Computed properties of PbGeAs2 (P3m1)

PbGeAs2 was built from PbGeN2 (P3m1; itself made from GaN by substitution) by replacing N by As.

Method
Structure relaxed by PBE+D3(BJ) in the program GPAW. Also run on that structure: optB88-vdW (VASP).

Computing times, on virtual CPUs of a shared server
Method | k-points | One run
PBE+D3(BJ) (GPAW) | 11×11×4 | 2.3 min on 2 CPUs
optB88-vdW (VASP) | 11×11×4 | not given
r2SCAN+rVV10 (VASP) | 11×11×4 | not given
One run is the wall time to compute the 4-atom cell from scratch, at fixed geometry with those k-points, plus any analysis of its bands, orbitals and charges, which differs between methods.

A machine-learned potential finds that this structure, once disturbed, distorts and gains at least 47 meV per atom. The density of states is a broadened average over interpolated bands, and can be 20% or more from the value at the Fermi level itself. The Fermi velocity is from interpolated bands, which at times puts it 10 to 20% too low.

Properties
Method | Formation energy (eV/atom) | Volume per atom (Å³) | Density of states at E_F (states/eV per atom) | Mean Fermi velocity (10⁵ m/s)
PBE+D3(BJ) | 0.132 | 29.76 | 0.14 | n/a
optB88-vdW | n/a | n/a | 0.15 | 3.7

It has no band gap in PBE+D3(BJ), and the states at the Fermi level are mainly As p.

Stability
In PBE+D3(BJ) it is unstable against its elements.

Structure
The crystal is trigonal (P3m1). Its primitive cell in extended XYZ format, in Å:
4
Lattice="3.9696 0 0 -1.9848 3.4378 0 0 0 8.7236" pbc="T T T"
As 0 0 7.955
As 1.985 1.146 2.746
Ge 1.985 1.146 0.315
Pb 0 0 4.25